Computed properties of C6H10Cl4N4Ni (P-1)

This crystal was built from C6H10Cl4N4Pt (P-1) by replacing Pt by Ni.

r2SCAN+D3(BJ): meta-GGA DFT (our DFT code), gave the structure
HSE06+D3(BJ): hybrid DFT (our DFT code), at the r2SCAN+D3(BJ) geometry
rVV10: plane-wave DFT (our DFT code), relaxed for itself

Computing times, on virtual CPUs of a shared AMD EPYC server
Method | k-points | One run
r2SCAN+D3(BJ) (our DFT code) | 3×3×3 | 57 s on 1 CPU
r2SCAN+D3(BJ) (VASP) | 3×3×3 | not given
rVV10 (our DFT code) | 3×3×3 | 40 s on 1 CPU
r2SCAN+rVV10 (our DFT code) | 3×3×3 | 33 s on 1 CPU
mTASK (VASP) | 3×3×3 | not given
RS-DDH (our DFT code) | 2×2×2 | 72 s on 1 CPU
HSE06+D3(BJ) (our DFT code) | 3×3×3 | 75 s on 2 CPUs
PBEsol+DMFT (w2dynamics) | 6×6×6 | not given
One run is the wall time to compute the 25-atom cell from scratch, at fixed geometry with those k-points, plus any analysis of its bands, orbitals and charges, which differs between methods. One run of RS-DDH (our DFT code) leaves out the run for its permittivity. Semilocal runs correct the energies, forces and stresses of HSE06+D3(BJ) (our DFT code) for a coarse k-mesh, and a single run's time leaves them out. DMFT's k-points and times are for primitive cells, which can have fewer atoms, and one run covers its bands and all the iterations of its loop.

The properties listed below are for a state with no moment on Ni. The formation energy's elemental references include diamond-cubic C. The HSE06+D3(BJ) k-mesh is coarse, which can put its gap about 0.05 eV off.

Triclinic, P-1 (No. 2), with a = 6.793 Å, b = 7.024 Å, c = 7.059 Å, α = 72.7°, β = 80.1°, γ = 68.0°
H 2i (0.829, 0.215, 0.390), 2i (0.818, 0.075, 0.069), 2i (0.255, 0.565, 0.242), 2i (0.297, 0.264, 0.093), 2i (0.241, 0.388, 0.740)
C 2i (0.801, 0.301, 0.237), 2i (0.798, 0.233, 0.072), 2i (0.241, 0.587, 0.087)
N 2i (0.260, 0.423, 0.019), 2i (0.764, 0.510, 0.178)
Cl 2i (0.624, 0.055, 0.738), 2i (0.192, 0.239, 0.547)
Ni 1f (1/2, 0, 1/2)

Property | r2SCAN+D3(BJ) | HSE06+D3(BJ) | rVV10
Band gap (eV) | 1.28 | 3.71 | 0.82
Formation energy (eV/atom) | −0.283 | n/a | −0.276
Volume per atom (Å³) | 11.90 | n/a | 12.03
Bulk modulus (GPa) | n/a | n/a | 15
Shear modulus (GPa) | n/a | n/a | 6

In r2SCAN+D3(BJ) the gap is nearly direct; the valence edge is mainly Ni d; the conduction edge is mainly Ni d and Cl p. The hybrid RS-DDH in our DFT code disagrees on the band gap, giving 5.38 eV. Dynamical mean-field theory (PBEsol+DMFT in w2dynamics; U = 8.9 eV and J = 0.93 eV on Ni d; a static U of 4 eV on Cl p and 6 eV on N p) describes the paramagnet at 600 K. Such results depend on U and J, and a gap is typically 0.6 eV off. The paramagnet is an insulator, whose states are 32% Ni d just below the gap and 2% just above. It has a gap of about 3.0 eV and unscreened d moments of up to 1.8 μB.

At 0 K, rVV10 finds no imaginary vibration at the zone centre.